Relaxed structures: Hg2Ca2AsSb

In Hg2Ca2AsSb, every Hg atom was replaced by Li, K or In. Each began in the structure of Hg2Ca2AsSb, and the atoms and the lattice relaxed within its symmetry.

Hg2Ca2AsSb (P4mm), unstable to distortion according to a learned potential, relaxed in PBE (GPAW):
{"group": "P4mm", "cell": {"a": 5.76, "c": 5.847}, "sites": [["As", "1b", 0.5, 0.5, 0.1781], ["Ca", "2c", 0, 0.5, 0.0226], ["Hg", "1a", 0, 0, 0.3255], ["Hg", "1b", 0.5, 0.5, 0.6496], ["Sb", "1a", 0, 0, 0.8016]]}

Hg2Ca2AsSb (P4mm), unstable to distortion according to a learned potential, relaxed in rVV10 (VASP):
{"group": "P4mm", "cell": {"a": 5.69, "c": 5.918}, "sites": [["As", "1b", 0.5, 0.5, 0.19], ["Ca", "2c", 0, 0.5, 0.023], ["Hg", "1a", 0, 0, 0.3151], ["Hg", "1b", 0.5, 0.5, 0.6599], ["Sb", "1a", 0, 0, 0.789]]}

Hg2Ca2AsSb (P4mm), unstable to distortion according to a learned potential, relaxed in PBEsol (SIESTA):
{"group": "P4mm", "cell": {"a": 5.486, "c": 5.691}, "sites": [["As", "1b", 0.5, 0.5, 0.2187], ["Ca", "2c", 0, 0.5, 0.0196], ["Hg", "1a", 0, 0, 0.2865], ["Hg", "1b", 0.5, 0.5, 0.6914], ["Sb", "1a", 0, 0, 0.7642]]}

Li2Ca2AsSb (P4mm), unstable to distortion according to a learned potential, relaxed in PBE (GPAW):
{"group": "P4mm", "cell": {"a": 5.864, "c": 5.216}, "sites": [["As", "1b", 0.5, 0.5, 0.1436], ["Ca", "2c", 0, 0.5, 0.0323], ["Li", "1a", 0, 0, 0.3389], ["Li", "1b", 0.5, 0.5, 0.6283], ["Sb", "1a", 0, 0, 0.8246]]}

Li2Ca2AsSb (P4mm), unstable to distortion according to a learned potential, relaxed in PBEsol (SIESTA):
{"group": "P4mm", "cell": {"a": 5.761, "c": 5.212}, "sites": [["As", "1b", 0.5, 0.5, 0.1464], ["Ca", "2c", 0, 0.5, 0.0342], ["Li", "1a", 0, 0, 0.3342], ["Li", "1b", 0.5, 0.5, 0.6321], ["Sb", "1a", 0, 0, 0.819]]}

K2Ca2AsSb (P4mm), relaxed in PBEsol (SIESTA):
{"group": "P4mm", "cell": {"a": 5.147, "c": 7.946}, "sites": [["As", "1b", 0.5, 0.5, 0.1937], ["Ca", "2c", 0, 0.5, 0.0116], ["K", "1a", 0, 0, 0.3652], ["K", "1b", 0.5, 0.5, 0.6258], ["Sb", "1a", 0, 0, 0.7921]]}

In2Ca2AsSb (P4mm), unstable to distortion according to a learned potential, relaxed in rVV10 (VASP):
{"group": "P4mm", "cell": {"a": 5.103, "c": 6.983}, "sites": [["As", "1b", 0.5, 0.5, 0.2467], ["Ca", "2c", 0, 0.5, 0.0138], ["In", "1a", 0, 0, 0.3334], ["In", "1b", 0.5, 0.5, 0.6508], ["Sb", "1a", 0, 0, 0.7416]]}

In2Ca2AsSb (P4mm), unstable to distortion according to a learned potential, relaxed in PBEsol (SIESTA):
{"group": "P4mm", "cell": {"a": 4.948, "c": 6.892}, "sites": [["As", "1b", 0.5, 0.5, 0.2567], ["Ca", "2c", 0, 0.5, 0.0125], ["In", "1a", 0, 0, 0.3287], ["In", "1b", 0.5, 0.5, 0.6561], ["Sb", "1a", 0, 0, 0.7336]]}

In2Ca2AsSb (P4mm), held on the lattice of Hg2Ca2AsSb, relaxed in PBE (GPAW):
{"group": "P4mm", "cell": {"a": 5.76, "c": 5.846}, "sites": [["As", "1b", 0.5, 0.5, 0.1398], ["Ca", "2c", 0, 0.5, 0.0375], ["In", "1a", 0, 0, 0.3475], ["In", "1b", 0.5, 0.5, 0.615], ["Sb", "1a", 0, 0, 0.8227]]}

In2Ca2AsSb (P4mm), held on the lattice of Hg2Ca2AsSb, relaxed in PBEsol (SIESTA):
{"group": "P4mm", "cell": {"a": 5.487, "c": 5.692}, "sites": [["As", "1b", 0.5, 0.5, 0.1984], ["Ca", "2c", 0, 0.5, 0.0253], ["In", "1a", 0, 0, 0.3076], ["In", "1b", 0.5, 0.5, 0.6631], ["Sb", "1a", 0, 0, 0.7803]]}
